Relaxed structures: Sc4SnC2Sb

One point defect at a time was put into Sc4SnC2Sb: Sc vacancy (site 1 of 2); Sb vacancy. The perfect cell has 32 atoms. Its lattice was held, and the atoms relaxed.

Sc4SnC2Sb (P-6m2), relaxed in r2SCAN (VASP):
{"group": "P-6m2", "cell": {"a": 3.403, "c": 14.514}, "sites": [["C", "2i", "2/3", "1/3", 0.2543], ["Sb", "1d", "1/3", "2/3", 0.5], ["Sc", "2g", 0, 0, 0.3361], ["Sc", "2h", "1/3", "2/3", 0.1701], ["Sn", "1a", 0, 0, 0]]}

Sc4SnC2Sb (P-6m2), relaxed in PBEsol (VASP):
{"group": "P-6m2", "cell": {"a": 3.356, "c": 14.491}, "sites": [["C", "2i", "2/3", "1/3", 0.2543], ["Sb", "1d", "1/3", "2/3", 0.5], ["Sc", "2g", 0, 0, 0.3361], ["Sc", "2h", "1/3", "2/3", 0.1708], ["Sn", "1a", 0, 0, 0]]}

Sc4SnC2Sb (P-6m2), relaxed in SOGGA11 (VASP):
{"group": "P-6m2", "cell": {"a": 3.424, "c": 14.834}, "sites": [["C", "2i", "2/3", "1/3", 0.2546], ["Sb", "1d", "1/3", "2/3", 0.5], ["Sc", "2g", 0, 0, 0.3357], ["Sc", "2h", "1/3", "2/3", 0.172], ["Sn", "1a", 0, 0, 0]]}

A neutral Sc vacancy (site 1 of 2) in Sc4SnC2Sb (P-6m2), 32-atom cell, relaxed in r2SCAN (VASP):
{"group": "P3m1", "cell": {"a": 6.807, "c": 14.514}, "sites": [["C", "1b", "1/3", "2/3", 0.2571], ["C", "1b", "1/3", "2/3", 0.7468], ["C", "3d", 0.3338, 0.1669, 0.7465], ["C", "3d", 0.3547, 0.1773, 0.2473], ["Sb", "1c", "2/3", "1/3", 0.5017], ["Sb", "3d", 0.1639, 0.3279, 0.4992], ["Sc", "1a", 0, 0, 0.6642], ["Sc", "1c", "2/3", "1/3", 0.1643], ["Sc", "1c", "2/3", "1/3", 0.8315], ["Sc", "3d", 0.0014, 0.5007, 0.6648], ["Sc", "3d", 0.1602, 0.3203, 0.1782], ["Sc", "3d", 0.1668, 0.3336, 0.8303], ["Sc", "3d", 0.5036, 0.0071, 0.3327], ["Sn", "1a", 0, 0, 0.001], ["Sn", "3d", 0.0107, 0.5054, 0.0001]]}

A neutral Sc vacancy (site 1 of 2) in Sc4SnC2Sb (P-6m2), 32-atom cell, relaxed in PBEsol (VASP):
{"group": "P3m1", "cell": {"a": 6.711, "c": 14.491}, "sites": [["C", "1b", "1/3", "2/3", 0.2565], ["C", "1b", "1/3", "2/3", 0.7473], ["C", "3d", 0.3337, 0.1668, 0.7466], ["C", "3d", 0.3539, 0.1769, 0.2476], ["Sb", "1c", "2/3", "1/3", 0.5016], ["Sb", "3d", 0.1643, 0.3285, 0.4988], ["Sc", "1a", 0, 0, 0.6647], ["Sc", "1c", "2/3", "1/3", 0.1648], ["Sc", "1c", "2/3", "1/3", 0.8309], ["Sc", "3d", 0.0014, 0.5007, 0.6654], ["Sc", "3d", 0.1608, 0.3216, 0.1773], ["Sc", "3d", 0.1667, 0.3334, 0.8302], ["Sc", "3d", 0.5032, 0.0065, 0.3327], ["Sn", "1a", 0, 0, 0.0011], ["Sn", "3d", 0.0078, 0.5039, 0.0003]]}

A neutral Sc vacancy (site 1 of 2) in Sc4SnC2Sb (P-6m2), 32-atom cell, relaxed in SOGGA11 (VASP):
{"group": "P3m1", "cell": {"a": 6.849, "c": 14.834}, "sites": [["C", "1b", "1/3", "2/3", 0.2576], ["C", "1b", "1/3", "2/3", 0.7464], ["C", "3d", 0.3338, 0.1669, 0.7462], ["C", "3d", 0.3558, 0.1779, 0.2475], ["Sb", "1c", "2/3", "1/3", 0.5015], ["Sb", "3d", 0.1625, 0.325, 0.4989], ["Sc", "1a", 0, 0, 0.6652], ["Sc", "1c", "2/3", "1/3", 0.1657], ["Sc", "1c", "2/3", "1/3", 0.8294], ["Sc", "3d", 0.0012, 0.5006, 0.6653], ["Sc", "3d", 0.16, 0.3199, 0.1801], ["Sc", "3d", 0.1668, 0.3336, 0.8288], ["Sc", "3d", 0.5034, 0.0068, 0.3325], ["Sn", "1a", 0, 0, 0.001], ["Sn", "3d", 0.0088, 0.5044, 0.9996]]}

A neutral Sb vacancy in Sc4SnC2Sb (P-6m2), 32-atom cell, relaxed in r2SCAN (VASP):
{"group": "P-6m2", "cell": {"a": 6.807, "c": 14.514}, "sites": [["C", "2h", "1/3", "2/3", 0.2551], ["C", "6n", 0.334, 0.167, 0.2561], ["Sb", "3k", 0.169, 0.338, 0.5], ["Sc", "2g", 0, 0, 0.3377], ["Sc", "2i", "2/3", "1/3", 0.1714], ["Sc", "6n", 0.0053, 0.5026, 0.3351], ["Sc", "6n", 0.1657, 0.3314, 0.1698], ["Sn", "1a", 0, 0, 0], ["Sn", "3j", 0.5005, 0.0009, 0]]}

A neutral Sb vacancy in Sc4SnC2Sb (P-6m2), 32-atom cell, relaxed in PBEsol (VASP):
{"group": "P-6m2", "cell": {"a": 6.711, "c": 14.491}, "sites": [["C", "2i", "2/3", "1/3", 0.2554], ["C", "6n", 0.1663, 0.3327, 0.2561], ["Sb", "3k", 0.5024, 0.0049, 0.5], ["Sc", "2g", 0, 0, 0.1719], ["Sc", "2h", "1/3", "2/3", 0.3377], ["Sc", "6n", 0.0015, 0.5008, 0.171], ["Sc", "6n", 0.3375, 0.1688, 0.3355], ["Sn", "1c", "1/3", "2/3", 0], ["Sn", "3j", 0.333, 0.1665, 0]]}

A neutral Sb vacancy in Sc4SnC2Sb (P-6m2), 32-atom cell, relaxed in SOGGA11 (VASP):
{"group": "P-6m2", "cell": {"a": 6.849, "c": 14.834}, "sites": [["C", "2i", "2/3", "1/3", 0.2563], ["C", "6n", 0.1663, 0.3327, 0.2566], ["Sb", "3k", 0.5019, 0.0037, 0.5], ["Sc", "2g", 0, 0, 0.1737], ["Sc", "2h", "1/3", "2/3", 0.3374], ["Sc", "6n", 0.0012, 0.5006, 0.1726], ["Sc", "6n", 0.3371, 0.1685, 0.3359], ["Sn", "1c", "1/3", "2/3", 0], ["Sn", "3j", 0.333, 0.1665, 0]]}
